Relaxed structures: HfC

The amount of P in strained HfC was varied, by putting it in place of one C atom in cells of 32, 16 and 8 atoms. In each cell the atoms and the lattice normal to the strained plane relaxed.

P substituting for C in HfC (I4/mmm), under +1% of biaxial strain in the (001) plane, 6.25% P, relaxed in PBEsol (Quantum ESPRESSO):
{"group": "I4/mmm", "cell": {"a": 9.302, "c": 9.298}, "sites": [["C", "2a", 0, 0, 0], ["C", "4c", 0, 0.5, 0], ["C", "8h", 0.2492, 0.2492, 0], ["C", "16n", 0, 0.2508, 0.2492], ["Hf", "4d", 0, 0.5, 0.25], ["Hf", "4e", 0, 0, 0.2376], ["Hf", "8f", 0.25, 0.25, 0.25], ["Hf", "8i", 0, 0.25, 0], ["Hf", "8j", 0, 0.2624, 0.5], ["P", "2b", 0, 0, 0.5]]}

P substituting for C in HfC (I4/mmm), under +1% of biaxial strain in the (001) plane, 12.5% P, relaxed in PBEsol (Quantum ESPRESSO):
{"group": "I4/mmm", "cell": {"a": 6.578, "c": 9.406}, "sites": [["C", "2b", 0, 0, 0.5], ["C", "4c", 0, 0.5, 0], ["C", "8f", 0.25, 0.25, 0.25], ["Hf", "4d", 0, 0.5, 0.25], ["Hf", "4e", 0, 0, 0.2593], ["Hf", "8h", 0.2404, 0.2404, 0.5], ["P", "2a", 0, 0, 0]]}

P substituting for C in HfC (I4/mmm), under +1% of biaxial strain in the (001) plane, 25% P, relaxed in PBEsol (Quantum ESPRESSO):
8
Lattice="-3.2888 -3.2888 0 -3.2888 3.2888 0 3.2888 0 -4.7809" pbc="T T T"
Hf 0 0 -4.654
Hf -1.644 -1.644 -2.39
P -3.289 0 -2.39
C 0 0 -2.39
Hf -1.644 1.644 -2.39
Hf 0 0 -0.127
C -1.644 -1.644 0
C -1.644 1.644 0
